Computed properties of YbHg2P2 (P-3m1)

YbHg2P2 was derived from YbZn2P2 (P-3m1) by replacing Zn by Hg.

How was it computed?
We optimised the atoms and lattice with plane-wave PBEsol in our DFT code, keeping the symmetry. For comparison we relaxed it with the hybrid HSE06 (our DFT code) and the machine-learned potential MACE-MPA-0.

Computing times, on virtual CPUs of a shared AMD EPYC server
Method | k-points | One run
PBEsol (our DFT code) | 11×11×6 | 35 s on 1 CPU
r2SCAN (our DFT code) | 11×11×6 | 37 s on 1 CPU
mBEEF (VASP) | 11×11×6 | not given
HSE06 (our DFT code) | 9×9×5 | 92 s on 6 CPUs
MACE-MPA-0 | n/a | under 1 s on 1 CPU
One run is the wall time to compute the 5-atom cell from scratch, at fixed geometry with those k-points, plus any analysis of its bands, orbitals and charges, which differs between methods.

The formation energy's elemental references include orthorhombic P. HSE06 tends to make a metal's bands too wide and its moments too large, so a GGA is often nearer to measurement. The density of states is a broadened average over interpolated bands, and can be 20% or more from the value at the Fermi level itself. A review of the runs doubts the density of states from PBEsol (our DFT code) and r2SCAN (our DFT code), as the average over energy may be far from the value at the Fermi level itself, and can even change the other way.

Where are the atoms?
{"space_group": "P-3m1 (No. 164)", "abc_angstrom": [4.271, 4.271, 6.739], "angles": [90, 90, 120], "sites": [["P", "2d", 0.6667, 0.3333, 0.2276], ["Hg", "2d", 0.3333, 0.6667, 0.3466], ["Yb", "1a", 0, 0, 0]]}

What does the calculation predict?
Property | Method and value
Formation energy (eV/atom) | PBEsol gives −0.398, HSE06 gives −0.406, MACE-MPA-0 gives −0.380
Volume per atom (Å³) | PBEsol gives 21.29, HSE06 gives 22.67, MACE-MPA-0 gives 22.80
Bulk modulus (GPa) | PBEsol gives 67, HSE06 gives 59, MACE-MPA-0 gives 65
Density of states at E_F (states/eV per atom) | PBEsol gives 0.52, HSE06 gives 0.03

It has no band gap in PBEsol. It has none in HSE06 either. In VASP, PBEsol gives a formation energy of −0.448 eV/atom and a density of states at E_F of 0.04 states/eV per atom. With 15×15×8 k-points in place of 11×11×6, PBEsol gives a density of states at E_F of 0.43 states/eV per atom. r2SCAN in our DFT code disagrees on the density of states at E_F, giving 0.97 states/eV per atom.

What is known of its stability?
At 0 K, PBEsol finds no imaginary vibration at the zone centre.